Crystal record: TbNi4P2 (P42/mnm)

The starting structure is Materials Project mp-505597.

Method
VASP relaxed the atoms and the lattice in PBE, with PBE PAW potentials (P, Ni_pv, Tb_3), a 520 eV cutoff, Gaussian smearing of 0.1 eV and 4×4×7 k-points along the computed cell's own vectors. The spins are collinear and spin–orbit coupling is left out, so no moment has an orbital part. An atom's moment is the part within a sphere round it, so the atoms' moments needn't add up to the cell's.

Computing times, on virtual CPUs of a shared Intel Xeon server
Method | k-points | Work | Runs | Total CPU time
PBE (VASP) | 4×4×7 | 1 cell of 14 atoms, relaxed | 5 | 4.6 h
A total includes any relaxation, mostly from another method's geometry, and further runs for band edges, spin states, other properties or references, whose cells and meshes can differ.

The 4f electrons of Tb are frozen in the core, as in Tb³⁺, so no computed moment includes theirs. By Hund's rules the free ion has 9 μB, from spin and orbit together, and a crystal's field can lower that. The PBE formation energy is against the pure elements, each relaxed by the same method, and has no fitted corrections. In a test on known compounds, such values lay typically 0.05 eV per atom from measured enthalpies, and over 0.18 in one case of ten. It doesn't show whether the crystal is stable against other compounds.

Structure
The crystal is tetragonal, P42/mnm (No. 136), with a = 7.089 Å, c = 3.613 Å. These and the sites are of the conventional cell, and the computed one has 14 atoms.

Element | Site | Position | Spin moment in PBE, without the 4f electrons of Tb (μB)
P | 4g | 0.2207, 0.7793, 0 | 0.00
Ni | 8i | 0.0843, 0.3368, 0 | 0.00
Tb | 2b | 0, 0, 1/2 | 0.00

Results
Property | Method and value
Net spin moment of the 14-atom cell, without the 4f electrons of Tb | PBE gives 0.00 μB
Formation energy | PBE gives −0.836 eV/atom
Volume | PBE gives 12.97 Å³ per atom

In PBE the state given has no atom with a moment of 0.1 μB or more, and no gap or one of under 0.1 eV. Its spins started with sizes of 1.5 μB on Ni. The crystal was first relaxed from a start with parallel spins, and two other patterns of signs were then tried at that geometry. Both ended with much the same moments as the first. An order that wasn't tried may lie lower. The relaxation kept the symmetry of the atoms and their starting spins. Any distortions of under 0.02 Å were then averaged out.